Cubic InGa2Sn from first principles

The starting structure is a calculated one from the Alexandria database (agm002676615).

Structure relaxed by r2SCAN in our DFT code. Relaxed separately: the hybrid HSE06 (our DFT code).

Computing times, on virtual CPUs of a shared AMD EPYC server
Method | k-points | One run
r2SCAN (our DFT code) | 9×9×9 | 20 s on 1 CPU
r2SCAN (VASP) | 9×9×9 | not given
MS-PBEl (VASP) | 9×9×9 | not given
LAK (VASP) | 9×9×9 | not given
HSE06 (our DFT code) | 7×7×7 | 32 s on 2 CPUs
One run is the wall time to compute the 4-atom cell from scratch, at fixed geometry with those k-points, plus any analysis of its bands, orbitals and charges, which differs between methods.

The plasma energy is the unscreened one, from the bands' slopes on the Fermi surface, which was sampled on a fine grid of its own, and not on the k-mesh. It is not the plasmon's energy, which is shifted by transitions between bands. Among metals that have been measured, Drude fits to optical data mostly come within 10% of such values for simple and noble metals. They are up to about 40% lower for transition metals and their compounds, and lower still for strongly correlated ones. The product ρλ of resistivity and mean free path follows from the Fermi surface alone, which was sampled on a fine grid of its own, and not on the k-mesh. It assumes one mean free path λ for all electrons, and gives neither ρ nor λ by itself. The smaller it is, the less resistivity a thin film's or wire's surfaces add. As a guide to real films it is rough: among metals that have been measured, fits to resistivity against thickness match it for some, and are larger for most, at times tenfold. HSE06 tends to make a metal's bands too wide and its moments too large, so a GGA is often nearer to measurement.

The crystal is cubic (Fm-3m). Its primitive cell in extended XYZ format, in Å:
4
Lattice="0 3.5705 3.5705 3.5705 0 3.5705 3.5705 3.5705 0" pbc="T T T"
Ga 1.785 1.785 1.785
Ga 5.356 5.356 5.356
In 0 0 0
Sn 3.57 3.57 3.57

At 0 K, PBEsol in our DFT code finds an imaginary vibration in a supercell of 32 atoms, which may only come from too few k-points. In r2SCAN it is unstable against its elements.

Property | r2SCAN | HSE06
Formation energy (eV/atom) | 0.161 | 0.138
Volume per atom (Å³) | 22.76 | 22.91
Drude plasma energy (mean over directions), in eV | 10.68 | n/a
Resistivity times mean free path, ρλ (mean over directions), in 10⁻¹⁶ Ω m² | 6.69 | n/a

It has no band gap in r2SCAN. It has none in HSE06 either. LAK in the program VASP disagrees on the volume per atom, giving 24.77 Å³. WC in the program GPAW disagrees on the formation energy, giving 0.017 eV/atom.